Relaxed structures: AuSn

In AuSn, one Au atom in 16 was replaced by Ge, Pb or Bi. All runs used one cell of 32 atoms, in which the atoms and the lattice relaxed.

Ge substituting for Au in AuSn (P63/mmc), 1 in 16, relaxed in r2SCAN (VASP):
{"group": "P-3m1", "cell": {"a": 8.753, "c": 11.155}, "sites": [["Au", "1b", 0, 0, 0.5], ["Au", "2c", 0, 0, 0.2455], ["Au", "3e", 0, 0.5, 0], ["Au", "3f", 0, 0.5, 0.5], ["Au", "6i", 0.0007, 0.5003, 0.7494], ["Ge", "1a", 0, 0, 0], ["Sn", "2d", "1/3", "2/3", 0.3754], ["Sn", "2d", "1/3", "2/3", 0.874], ["Sn", "6i", 0.1655, 0.3311, 0.6254], ["Sn", "6i", 0.1693, 0.3386, 0.1252]]}

Ge substituting for Au in AuSn (P63/mmc), 1 in 16, relaxed in PBEsol (VASP):
{"group": "P-3m1", "cell": {"a": 8.711, "c": 11.026}, "sites": [["Au", "1b", 0, 0, 0.5], ["Au", "2c", 0, 0, 0.2457], ["Au", "3e", 0, 0.5, 0], ["Au", "3f", 0, 0.5, 0.5], ["Au", "6i", 0.001, 0.5005, 0.7494], ["Ge", "1a", 0, 0, 0], ["Sn", "2d", "1/3", "2/3", 0.3755], ["Sn", "2d", "1/3", "2/3", 0.8743], ["Sn", "6i", 0.1656, 0.3313, 0.6254], ["Sn", "6i", 0.1694, 0.3388, 0.1257]]}

Pb substituting for Au in AuSn (P63/mmc), 1 in 16, relaxed in r2SCAN (VASP):
{"group": "P-3m1", "cell": {"a": 8.798, "c": 11.271}, "sites": [["Au", "1b", 0, 0, 0.5], ["Au", "2c", 0, 0, 0.2547], ["Au", "3e", 0, 0.5, 0], ["Au", "3f", 0, 0.5, 0.5], ["Au", "6i", 0.0068, 0.5034, 0.7481], ["Pb", "1a", 0, 0, 0], ["Sn", "2d", "1/3", "2/3", 0.377], ["Sn", "2d", "1/3", "2/3", 0.8783], ["Sn", "6i", 0.1667, 0.3333, 0.6244], ["Sn", "6i", 0.1756, 0.3513, 0.1362]]}

Pb substituting for Au in AuSn (P63/mmc), 1 in 16, relaxed in PBEsol (VASP):
{"group": "P-3m1", "cell": {"a": 8.756, "c": 11.133}, "sites": [["Au", "1b", 0, 0, 0.5], ["Au", "2c", 0, 0, 0.2545], ["Au", "3e", 0, 0.5, 0], ["Au", "3f", 0, 0.5, 0.5], ["Au", "6i", 0.0077, 0.5039, 0.7482], ["Pb", "1a", 0, 0, 0], ["Sn", "2d", "1/3", "2/3", 0.377], ["Sn", "2d", "1/3", "2/3", 0.8788], ["Sn", "6i", 0.1666, 0.3333, 0.6239], ["Sn", "6i", 0.1756, 0.3512, 0.1362]]}

Bi substituting for Au in AuSn (P63/mmc), 1 in 16, relaxed in r2SCAN (VASP):
{"group": "P-3m1", "cell": {"a": 8.78, "c": 11.354}, "sites": [["Au", "1b", 0, 0, 0.5], ["Au", "2c", 0, 0, 0.256], ["Au", "3e", 0, 0.5, 0], ["Au", "3f", 0, 0.5, 0.5], ["Au", "6i", 0.0072, 0.5036, 0.7474], ["Bi", "1a", 0, 0, 0], ["Sn", "2d", "1/3", "2/3", 0.377], ["Sn", "2d", "1/3", "2/3", 0.8783], ["Sn", "6i", 0.1668, 0.3336, 0.6233], ["Sn", "6i", 0.1762, 0.3524, 0.1378]]}

Bi substituting for Au in AuSn (P63/mmc), 1 in 16, relaxed in PBEsol (VASP):
{"group": "P-3m1", "cell": {"a": 8.741, "c": 11.204}, "sites": [["Au", "1b", 0, 0, 0.5], ["Au", "2c", 0, 0, 0.2558], ["Au", "3e", 0, 0.5, 0], ["Au", "3f", 0, 0.5, 0.5], ["Au", "6i", 0.008, 0.504, 0.7477], ["Bi", "1a", 0, 0, 0], ["Sn", "2d", "1/3", "2/3", 0.3771], ["Sn", "2d", "1/3", "2/3", 0.8787], ["Sn", "6i", 0.1668, 0.3336, 0.6232], ["Sn", "6i", 0.1763, 0.3525, 0.1375]]}
